Fe2V3CGe3 (P63/mcm)

The starting structure is that of V5BSi3 (P63/mcm), with the V on one of its sites replaced by Fe, B replaced by C, and Si replaced by Ge.

VASP relaxed the atoms and the lattice in PBE, with PBE PAW potentials (C, V_pv, Fe_pv, Ge_d), a 520 eV cutoff, Gaussian smearing of 0.1 eV and 4×4×5 k-points along the computed cell's own vectors. The spins are collinear and spin–orbit coupling is left out, so no moment has an orbital part. An atom's moment is the part within a sphere round it, so the atoms' moments needn't add up to the cell's. In a test, such moments on V to Ni lay typically 0.2 to 0.4 μB from measured ordered moments. In a test, a search of spin orders like the one below ended with antiparallel spins for three in four known antiferromagnets, and with parallel ones for seven in eight ferromagnets.

Computing times, on virtual CPUs of a shared Intel Xeon server
Method | k-points | Work | Runs | Total CPU time
PBE (VASP) | 4×4×5 | 1 cell of 18 atoms, relaxed | 6 | 82 min
A total includes any relaxation, mostly from another method's geometry, and further runs for band edges, spin states, other properties or references, whose cells and meshes can differ.

The PBE formation energy is against the pure elements, each relaxed by the same method, and has no fitted corrections. In a test on known compounds, such values lay typically 0.05 eV per atom from measured enthalpies, and over 0.18 in one case of ten. It doesn't show whether the crystal is stable against other compounds.

The crystal is hexagonal (P63/mcm). Its 18-atom cell in fractional coordinates:
a, b, c = 7.154, 7.154, 4.996 Å; α, β, γ = 90°, 90°, 120°
C 0 0 0.5
C 0 0 0
V 0.7742 0.7742 0.25
V 0.2258 0 0.25
V 0 0.2258 0.25
V 0.2258 0.2258 0.75
V 0.7742 0 0.75
V 0 0.7742 0.75
Fe 0.6667 0.3333 0.5
Fe 0.3333 0.6667 0.5
Fe 0.3333 0.6667 0
Fe 0.6667 0.3333 0
Ge 0.4096 0.4096 0.25
Ge 0.5904 0 0.25
Ge 0 0.5904 0.25
Ge 0.5904 0.5904 0.75
Ge 0.4096 0 0.75
Ge 0 0.4096 0.75

Spin moments in μB, in the same order of atoms:
PBE: 0.00 0.00 0.00 0.00 0.00 0.00 0.00 0.00 1.79 −1.79 −1.79 1.79 0.00 0.00 0.00 0.00 0.00 0.00

Net spin moment of the 18-atom cell: PBE gives 0.00 μB
Formation energy: PBE gives −0.309 eV/atom
Volume: PBE gives 12.30 Å³ per atom

In PBE the state given has antiparallel spins that cancel, and no gap or one of under 0.1 eV. Its spins started with sizes of 3 μB on Fe. The crystal was first relaxed from a start with parallel spins, and two other patterns of signs were then tried at that geometry. The lower lay 11 meV per atom of Fe below the first state, so it was relaxed in its turn and is the one given. The first had parallel spins, with a net moment of 6.88 μB for this cell. An order that wasn't tried may lie lower. The relaxation kept the symmetry of the atoms and their starting spins. Any distortions of under 0.02 Å were then averaged out.